Relaxed structures: NaZn4As3

A uniaxial stress strained NaZn4As3 along [11-20]. Positive strain is tensile. The atoms and the rest of the lattice relaxed, so that the only stress is the imposed one.

NaZn4As3 (R-3m), relaxed in HSE06 (VASP):
{"group": "R-3m", "cell": {"a": 4.16, "c": 32.955}, "sites": [["As", "3b", 0, 0, 0.5], ["As", "6c", 0, 0, 0.2738], ["Na", "3a", 0, 0, 0], ["Zn", "6c", 0, 0, 0.1992], ["Zn", "6c", 0, 0, 0.4081]]}

NaZn4As3 (R-3m), relaxed in r2SCAN (VASP):
{"group": "R-3m", "cell": {"a": 4.134, "c": 32.72}, "sites": [["As", "3b", 0, 0, 0.5], ["As", "6c", 0, 0, 0.2741], ["Na", "3a", 0, 0, 0], ["Zn", "6c", 0, 0, 0.1994], ["Zn", "6c", 0, 0, 0.4078]]}

NaZn4As3 (R-3m), -1.6% uniaxial strain along [11-20], relaxed in HSE06 (VASP):
{"group": "C2/m", "cell": {"a": 7.237, "b": 4.093, "c": 11.281, "beta": 102.24}, "sites": [["As", "2d", 0, 0.5, 0.5], ["As", "4i", 0.2252, 0.5, 0.1788], ["Na", "2a", 0, 0, 0], ["Zn", "4i", 0.0906, 0.5, 0.7751], ["Zn", "4i", 0.2003, 0, 0.5983]]}

NaZn4As3 (R-3m), -1.6% uniaxial strain along [11-20], relaxed in PBEsol (VASP):
{"group": "C2/m", "cell": {"a": 7.173, "b": 4.052, "c": 11.118, "beta": 102.12}, "sites": [["As", "2d", 0, 0.5, 0.5], ["As", "4i", 0.2257, 0.5, 0.1773], ["Na", "2a", 0, 0, 0], ["Zn", "4i", 0.087, 0.5, 0.7675], ["Zn", "4i", 0.201, 0, 0.5984]]}

NaZn4As3 (R-3m), -1.6% uniaxial strain along [11-20], relaxed in r2SCAN (VASP):
{"group": "C2/m", "cell": {"a": 7.193, "b": 4.067, "c": 11.2, "beta": 102.16}, "sites": [["As", "2d", 0, 0.5, 0.5], ["As", "4i", 0.2253, 0.5, 0.1779], ["Na", "2a", 0, 0, 0], ["Zn", "4i", 0.0901, 0.5, 0.775], ["Zn", "4i", 0.1999, 0, 0.5986]]}

NaZn4As3 (R-3m), -0.8% uniaxial strain along [11-20], relaxed in HSE06 (VASP):
{"group": "C2/m", "cell": {"a": 7.22, "b": 4.126, "c": 11.262, "beta": 102.28}, "sites": [["As", "2d", 0, 0.5, 0.5], ["As", "4i", 0.2257, 0.5, 0.1787], ["Na", "2a", 0, 0, 0], ["Zn", "4i", 0.0913, 0.5, 0.7755], ["Zn", "4i", 0.1997, 0, 0.598]]}

NaZn4As3 (R-3m), -0.8% uniaxial strain along [11-20], relaxed in PBEsol (VASP):
{"group": "C2/m", "cell": {"a": 7.153, "b": 4.085, "c": 11.102, "beta": 102.25}, "sites": [["As", "2d", 0, 0.5, 0.5], ["As", "4i", 0.2257, 0.5, 0.1773], ["Na", "2a", 0, 0, 0], ["Zn", "4i", 0.0883, 0.5, 0.7681], ["Zn", "4i", 0.2002, 0, 0.5982]]}

NaZn4As3 (R-3m), -0.8% uniaxial strain along [11-20], relaxed in r2SCAN (VASP):
{"group": "C2/m", "cell": {"a": 7.176, "b": 4.1, "c": 11.185, "beta": 102.26}, "sites": [["As", "2d", 0, 0.5, 0.5], ["As", "4i", 0.2259, 0.5, 0.1779], ["Na", "2a", 0, 0, 0], ["Zn", "4i", 0.0908, 0.5, 0.7756], ["Zn", "4i", 0.1995, 0, 0.5984]]}

NaZn4As3 (R-3m), +0.8% uniaxial strain along [11-20], relaxed in HSE06 (VASP):
{"group": "C2/m", "cell": {"a": 7.187, "b": 4.193, "c": 11.23, "beta": 102.38}, "sites": [["As", "2d", 0, 0.5, 0.5], ["As", "4i", 0.2268, 0.5, 0.1788], ["Na", "2a", 0, 0, 0], ["Zn", "4i", 0.0926, 0.5, 0.776], ["Zn", "4i", 0.1987, 0, 0.5975]]}

NaZn4As3 (R-3m), +0.8% uniaxial strain along [11-20], relaxed in PBEsol (VASP):
{"group": "C2/m", "cell": {"a": 7.111, "b": 4.151, "c": 11.07, "beta": 102.53}, "sites": [["As", "2d", 0, 0.5, 0.5], ["As", "4i", 0.2261, 0.5, 0.1773], ["Na", "2a", 0, 0, 0], ["Zn", "4i", 0.0904, 0.5, 0.7689], ["Zn", "4i", 0.1983, 0, 0.5975]]}

NaZn4As3 (R-3m), +0.8% uniaxial strain along [11-20], relaxed in r2SCAN (VASP):
{"group": "C2/m", "cell": {"a": 7.144, "b": 4.166, "c": 11.147, "beta": 102.42}, "sites": [["As", "2d", 0, 0.5, 0.5], ["As", "4i", 0.2281, 0.5, 0.1778], ["Na", "2a", 0, 0, 0], ["Zn", "4i", 0.0909, 0.5, 0.7766], ["Zn", "4i", 0.1983, 0, 0.5978]]}

NaZn4As3 (R-3m), +1.6% uniaxial strain along [11-20], relaxed in HSE06 (VASP):
{"group": "C2/m", "cell": {"a": 7.171, "b": 4.226, "c": 11.211, "beta": 102.42}, "sites": [["As", "2d", 0, 0.5, 0.5], ["As", "4i", 0.2273, 0.5, 0.1788], ["Na", "2a", 0, 0, 0], ["Zn", "4i", 0.0931, 0.5, 0.7761], ["Zn", "4i", 0.1983, 0, 0.5972]]}

NaZn4As3 (R-3m), +1.6% uniaxial strain along [11-20], relaxed in PBEsol (VASP):
{"group": "C2/m", "cell": {"a": 7.086, "b": 4.184, "c": 11.055, "beta": 102.67}, "sites": [["As", "2d", 0, 0.5, 0.5], ["As", "4i", 0.2263, 0.5, 0.1773], ["Na", "2a", 0, 0, 0], ["Zn", "4i", 0.0914, 0.5, 0.7689], ["Zn", "4i", 0.1971, 0, 0.597]]}

NaZn4As3 (R-3m), +1.6% uniaxial strain along [11-20], relaxed in r2SCAN (VASP):
{"group": "C2/m", "cell": {"a": 7.127, "b": 4.199, "c": 11.133, "beta": 102.54}, "sites": [["As", "2d", 0, 0.5, 0.5], ["As", "4i", 0.2265, 0.5, 0.1779], ["Na", "2a", 0, 0, 0], ["Zn", "4i", 0.0937, 0.5, 0.7768], ["Zn", "4i", 0.1984, 0, 0.5974]]}

NaZn4As3 (R-3m), +1.6% uniaxial strain along [11-20], other dimensions held, relaxed in HSE06 (VASP):
{"group": "C2/m", "cell": {"a": 7.205, "b": 4.226, "c": 11.247, "beta": 102.33}, "sites": [["As", "2d", 0, 0.5, 0.5], ["As", "4i", 0.2277, 0.5, 0.1797], ["Na", "2a", 0, 0, 0], ["Zn", "4i", 0.0925, 0.5, 0.776], ["Zn", "4i", 0.1983, 0, 0.5969]]}

NaZn4As3 (R-3m), +1.6% uniaxial strain along [11-20], other dimensions held, relaxed in PBEsol (VASP):
{"group": "C2/m", "cell": {"a": 7.133, "b": 4.184, "c": 11.086, "beta": 102.38}, "sites": [["As", "2d", 0, 0.5, 0.5], ["As", "4i", 0.227, 0.5, 0.1784], ["Na", "2a", 0, 0, 0], ["Zn", "4i", 0.0906, 0.5, 0.7688], ["Zn", "4i", 0.1973, 0, 0.5966]]}

NaZn4As3 (R-3m), +1.6% uniaxial strain along [11-20], other dimensions held, relaxed in r2SCAN (VASP):
{"group": "C2/m", "cell": {"a": 7.159, "b": 4.199, "c": 11.168, "beta": 102.34}, "sites": [["As", "2d", 0, 0.5, 0.5], ["As", "4i", 0.2286, 0.5, 0.1787], ["Na", "2a", 0, 0, 0], ["Zn", "4i", 0.0914, 0.5, 0.7767], ["Zn", "4i", 0.198, 0, 0.5972]]}
